Crystal record: Ta2Nb3MoC6 (P3m1)

The starting structure is that of TaC (Fm-3m), with 1/2 of the Ta replaced by Nb and 1/6 of the Ta replaced by Mo in one ordered arrangement.

Method
PBEsol: plane-wave DFT, gave the structure
PET-OMat-S: machine-learned potential, relaxed for itself

Computing times, on virtual CPUs of a shared Intel Xeon (Granite Rapids) server
Method | k-points | One run
PBEsol | 11×11×2 | 57 s on 1 CPU
r2SCAN | 11×11×2 | 43 s on 1 CPU
PET-OMat-S | n/a | under 1 s on 1 CPU
One run is the wall time to compute the 12-atom cell from scratch, at fixed geometry with those k-points, plus any analysis of its bands, orbitals and charges, which differs between methods.

The density of states is a broadened average over interpolated bands, and can be 20% or more from the value at the Fermi level itself. The formation energy's elemental references include diamond-cubic C.

Structure
The crystal is trigonal (P3m1). Its primitive cell in fractional coordinates:
a, b, c = 3.133, 3.133, 15.303 Å; α, β, γ = 90°, 90°, 120°
C 0.6667 0.3333 0.0795
C 0 0 0.2493
C 0.3333 0.6667 0.4184
C 0.6667 0.3333 0.585
C 0 0 0.7531
C 0.3333 0.6667 0.9147
Nb 0.3333 0.6667 0.166
Nb 0.6667 0.3333 0.3326
Nb 0.3333 0.6667 0.6697
Mo 0.6667 0.3333 0.8334
Ta 0 0 0.9966
Ta 0 0 0.5017

Properties
Property | PBEsol | PET-OMat-S
Formation energy (eV/atom) | −0.535 | −0.456
Volume per atom (Å³) | 10.84 | 11.20
Bulk modulus (GPa) | 334 | 300
Density of states within 0.4 eV of E_F (states/eV per atom) | 0.38 | n/a
Shear modulus (GPa) | 222 | 165

It has no band gap in PBEsol.

Stability
At 0 K, PET-OMat-S finds it unstable, with imaginary vibration in a supercell of 48 atoms (down to 143i cm⁻¹).